Relaxed structures: YTiNbIr2

In YTiNbIr2, every Nb atom was replaced by V, Zr or Mo. Each began in the structure of YTiNbIr2, and the atoms and the lattice relaxed within its symmetry.

YTiNbIr2 (I-4m2), relaxed in PBEsol (our DFT code):
{"group": "I-4m2", "cell": {"a": 4.314, "c": 10.427}, "sites": [["Ir", "4e", 0, 0, 0.3778], ["Nb", "2c", 0, 0.5, 0.25], ["Ti", "2d", 0, 0.5, 0.75], ["Y", "2a", 0, 0, 0]]}

YTiNbIr2 (I-4m2), relaxed in TM (VASP):
{"group": "I-4m2", "cell": {"a": 4.325, "c": 10.48}, "sites": [["Ir", "4e", 0, 0, 0.3788], ["Nb", "2c", 0, 0.5, 0.25], ["Ti", "2d", 0, 0.5, 0.75], ["Y", "2a", 0, 0, 0]]}

YTiNbIr2 (I-4m2), relaxed in HSE06 (our DFT code):
{"group": "I-4m2", "cell": {"a": 4.335, "c": 10.447}, "sites": [["Ir", "4e", 0, 0, 0.3777], ["Nb", "2c", 0, 0.5, 0.25], ["Ti", "2d", 0, 0.5, 0.75], ["Y", "2a", 0, 0, 0]]}

YTiNbIr2 (I-4m2), relaxed in HSE03 (our DFT code):
{"group": "I-4m2", "cell": {"a": 4.337, "c": 10.454}, "sites": [["Ir", "4e", 0, 0, 0.3776], ["Nb", "2c", 0, 0.5, 0.25], ["Ti", "2d", 0, 0.5, 0.75], ["Y", "2a", 0, 0, 0]]}

YTiVIr2 (I-4m2), relaxed in PBEsol (our DFT code):
{"group": "I-4m2", "cell": {"a": 4.195, "c": 10.308}, "sites": [["Ir", "4e", 0, 0, 0.3758], ["Ti", "2d", 0, 0.5, 0.75], ["V", "2c", 0, 0.5, 0.25], ["Y", "2a", 0, 0, 0]]}

YTiVIr2 (I-4m2), relaxed in TM (VASP):
{"group": "I-4m2", "cell": {"a": 4.209, "c": 10.361}, "sites": [["Ir", "4e", 0, 0, 0.377], ["Ti", "2d", 0, 0.5, 0.75], ["V", "2c", 0, 0.5, 0.25], ["Y", "2a", 0, 0, 0]]}

YTiVIr2 (I-4m2), relaxed in HSE06 (our DFT code):
{"group": "I-4m2", "cell": {"a": 4.214, "c": 10.326}, "sites": [["Ir", "4e", 0, 0, 0.3756], ["Ti", "2d", 0, 0.5, 0.75], ["V", "2c", 0, 0.5, 0.25], ["Y", "2a", 0, 0, 0]]}

YTiVIr2 (I-4m2), relaxed in HSE03 (our DFT code):
{"group": "I-4m2", "cell": {"a": 4.217, "c": 10.333}, "sites": [["Ir", "4e", 0, 0, 0.3755], ["Ti", "2d", 0, 0.5, 0.75], ["V", "2c", 0, 0.5, 0.25], ["Y", "2a", 0, 0, 0]]}

YTiZrIr2 (I-4m2), relaxed in PBEsol (our DFT code):
{"group": "I-4m2", "cell": {"a": 4.322, "c": 10.813}, "sites": [["Ir", "4e", 0, 0, 0.383], ["Ti", "2d", 0, 0.5, 0.75], ["Y", "2a", 0, 0, 0], ["Zr", "2c", 0, 0.5, 0.25]]}

YTiZrIr2 (I-4m2), relaxed in TM (VASP):
{"group": "I-4m2", "cell": {"a": 4.333, "c": 10.883}, "sites": [["Ir", "4e", 0, 0, 0.3842], ["Ti", "2d", 0, 0.5, 0.75], ["Y", "2a", 0, 0, 0], ["Zr", "2c", 0, 0.5, 0.25]]}

YTiZrIr2 (I-4m2), relaxed in HSE06 (our DFT code):
{"group": "I-4m2", "cell": {"a": 4.358, "c": 10.82}, "sites": [["Ir", "4e", 0, 0, 0.3837], ["Ti", "2d", 0, 0.5, 0.75], ["Y", "2a", 0, 0, 0], ["Zr", "2c", 0, 0.5, 0.25]]}

YTiZrIr2 (I-4m2), relaxed in HSE03 (our DFT code):
{"group": "I-4m2", "cell": {"a": 4.354, "c": 10.85}, "sites": [["Ir", "4e", 0, 0, 0.3835], ["Ti", "2d", 0, 0.5, 0.75], ["Y", "2a", 0, 0, 0], ["Zr", "2c", 0, 0.5, 0.25]]}

YTiMoIr2 (I-4m2), relaxed in PBEsol (our DFT code):
{"group": "I-4m2", "cell": {"a": 4.272, "c": 10.324}, "sites": [["Ir", "4e", 0, 0, 0.3758], ["Mo", "2c", 0, 0.5, 0.25], ["Ti", "2d", 0, 0.5, 0.75], ["Y", "2a", 0, 0, 0]]}

YTiMoIr2 (I-4m2), relaxed in TM (VASP):
{"group": "I-4m2", "cell": {"a": 4.286, "c": 10.367}, "sites": [["Ir", "4e", 0, 0, 0.3767], ["Mo", "2c", 0, 0.5, 0.25], ["Ti", "2d", 0, 0.5, 0.75], ["Y", "2a", 0, 0, 0]]}

YTiMoIr2 (I-4m2), relaxed in HSE06 (our DFT code):
{"group": "I-4m2", "cell": {"a": 4.287, "c": 10.349}, "sites": [["Ir", "4e", 0, 0, 0.375], ["Mo", "2c", 0, 0.5, 0.25], ["Ti", "2d", 0, 0.5, 0.75], ["Y", "2a", 0, 0, 0]]}

YTiMoIr2 (I-4m2), relaxed in HSE03 (our DFT code):
{"group": "I-4m2", "cell": {"a": 4.29, "c": 10.354}, "sites": [["Ir", "4e", 0, 0, 0.375], ["Mo", "2c", 0, 0.5, 0.25], ["Ti", "2d", 0, 0.5, 0.75], ["Y", "2a", 0, 0, 0]]}

YTiVIr2 (I-4m2), held on the lattice of YTiNbIr2, relaxed in r2SCAN (our DFT code):
{"group": "I-4m2", "cell": {"a": 4.347, "c": 10.494}, "sites": [["Ir", "4e", 0, 0, 0.3744], ["Ti", "2d", 0, 0.5, 0.75], ["V", "2c", 0, 0.5, 0.25], ["Y", "2a", 0, 0, 0]]}

YTiVIr2 (I-4m2), held on the lattice of YTiNbIr2, relaxed in PBEsol (our DFT code):
{"group": "I-4m2", "cell": {"a": 4.314, "c": 10.427}, "sites": [["Ir", "4e", 0, 0, 0.3744], ["Ti", "2d", 0, 0.5, 0.75], ["V", "2c", 0, 0.5, 0.25], ["Y", "2a", 0, 0, 0]]}

YTiVIr2 (I-4m2), held on the lattice of YTiNbIr2, relaxed in TM (VASP):
{"group": "I-4m2", "cell": {"a": 4.325, "c": 10.48}, "sites": [["Ir", "4e", 0, 0, 0.3756], ["Ti", "2d", 0, 0.5, 0.75], ["V", "2c", 0, 0.5, 0.25], ["Y", "2a", 0, 0, 0]]}

YTiVIr2 (I-4m2), held on the lattice of YTiNbIr2, relaxed in HSE06 (our DFT code):
{"group": "I-4m2", "cell": {"a": 4.336, "c": 10.446}, "sites": [["Ir", "4e", 0, 0, 0.3742], ["Ti", "2d", 0, 0.5, 0.75], ["V", "2c", 0, 0.5, 0.25], ["Y", "2a", 0, 0, 0]]}

YTiVIr2 (I-4m2), held on the lattice of YTiNbIr2, relaxed in HSE03 (our DFT code):
{"group": "I-4m2", "cell": {"a": 4.337, "c": 10.454}, "sites": [["Ir", "4e", 0, 0, 0.374], ["Ti", "2d", 0, 0.5, 0.75], ["V", "2c", 0, 0.5, 0.25], ["Y", "2a", 0, 0, 0]]}
